Relaxed structures: MgZn5O6

One point defect at a time was put into MgZn5O6: O vacancy (site 3 of 6); Zn vacancy (site 3 of 5); Mg-on-Zn antisite (site 5 of 5). The perfect cell has 36 atoms. Its lattice was held, and the atoms relaxed.

A neutral O vacancy (site 3 of 6) in MgZn5O6 (P3m1), 36-atom cell, relaxed in PBE (Quantum ESPRESSO):
{"group": "P31m", "cell": {"a": 5.693, "c": 15.803}, "sites": [["Mg", "3c", 0, 0.6631, 0.6617], ["O", "1a", 0, 0, 0.293], ["O", "1a", 0, 0, 0.9583], ["O", "2b", "1/3", "2/3", 0.2961], ["O", "2b", "1/3", "2/3", 0.6276], ["O", "2b", "1/3", "2/3", 0.957], ["O", "3c", 0, 0.6653, 0.1262], ["O", "3c", 0, 0.6688, 0.7878], ["O", "3c", 0, 0.6743, 0.464], ["Zn", "1a", 0, 0, 0.1662], ["Zn", "1a", 0, 0, 0.5211], ["Zn", "1a", 0, 0, 0.8316], ["Zn", "2b", "1/3", "2/3", 0.1687], ["Zn", "2b", "1/3", "2/3", 0.4989], ["Zn", "2b", "1/3", "2/3", 0.8302], ["Zn", "3c", 0, 0.6657, 0.9992], ["Zn", "3c", 0, 0.6709, 0.3366]]}

A neutral Zn vacancy (site 3 of 5) in MgZn5O6 (P3m1), 36-atom cell, spin-polarized, relaxed in PBE (Quantum ESPRESSO):
{"group": "P31m", "cell": {"a": 5.693, "c": 15.803}, "sites": [["Mg", "3c", 0, 0.6644, 0.665], ["O", "1a", 0, 0, 0.2941], ["O", "1a", 0, 0, 0.6518], ["O", "1a", 0, 0, 0.9548], ["O", "2b", "1/3", "2/3", 0.291], ["O", "2b", "1/3", "2/3", 0.6284], ["O", "2b", "1/3", "2/3", 0.9612], ["O", "3c", 0, 0.6251, 0.4572], ["O", "3c", 0, 0.6584, 0.7937], ["O", "3c", 0, 0.6687, 0.1252], ["Zn", "1a", 0, 0, 0.1673], ["Zn", "1a", 0, 0, 0.8232], ["Zn", "2b", "1/3", "2/3", 0.1651], ["Zn", "2b", "1/3", "2/3", 0.5031], ["Zn", "2b", "1/3", "2/3", 0.8341], ["Zn", "3c", 0, 0.6667, 0.3353], ["Zn", "3c", 0, 0.6712, 0.998]]}

A neutral Mg-on-Zn antisite (site 5 of 5) in MgZn5O6 (P3m1), 36-atom cell, relaxed in PBE (Quantum ESPRESSO):
{"group": "P31m", "cell": {"a": 5.693, "c": 15.803}, "sites": [["Mg", "1a", 0, 0, 0.833], ["Mg", "3c", 0, 0.6655, 0.6651], ["O", "1a", 0, 0, 0.294], ["O", "1a", 0, 0, 0.6293], ["O", "1a", 0, 0, 0.9588], ["O", "2b", "1/3", "2/3", 0.2942], ["O", "2b", "1/3", "2/3", 0.6283], ["O", "2b", "1/3", "2/3", 0.9592], ["O", "3c", 0, 0.6666, 0.1267], ["O", "3c", 0, 0.6671, 0.4615], ["O", "3c", 0, 0.6696, 0.7916], ["Zn", "1a", 0, 0, 0.1667], ["Zn", "1a", 0, 0, 0.5022], ["Zn", "2b", "1/3", "2/3", 0.1668], ["Zn", "2b", "1/3", "2/3", 0.5014], ["Zn", "2b", "1/3", "2/3", 0.8315], ["Zn", "3c", 0, 0.6669, 0.3341], ["Zn", "3c", 0, 0.6672, 0.9994]]}
